Relaxed structures: YVSe2Te2

In YVSe2Te2, every V atom was replaced by Nb or Ta. Each began in the structure of YVSe2Te2, and the atoms and the lattice relaxed within its symmetry.

YVSe2Te2 (P-6m2), spin-polarized, unstable to distortion according to a learned potential, relaxed in PBE+D3(BJ):
{"group": "P-6m2", "cell": {"a": 3.873, "c": 11.72}, "sites": [["Se", "2h", "1/3", "2/3", 0.1475], ["Te", "2g", 0, 0, 0.3663], ["V", "1d", "1/3", "2/3", 0.5], ["Y", "1a", 0, 0, 0]]}

YNbSe2Te2 (P-6m2), unstable to distortion according to a learned potential, relaxed in PBE+D3(BJ):
{"group": "P-6m2", "cell": {"a": 3.855, "c": 12.193}, "sites": [["Nb", "1d", "1/3", "2/3", 0.5], ["Se", "2h", "1/3", "2/3", 0.1391], ["Te", "2g", 0, 0, 0.3574], ["Y", "1a", 0, 0, 0]]}

YTaSe2Te2 (P-6m2), held on the lattice of YVSe2Te2, relaxed in PBE+D3(BJ):
{"group": "P-6m2", "cell": {"a": 3.875, "c": 11.713}, "sites": [["Se", "2i", "2/3", "1/3", 0.1413], ["Ta", "1f", "2/3", "1/3", 0.5], ["Te", "2g", 0, 0, 0.3544], ["Y", "1a", 0, 0, 0]]}
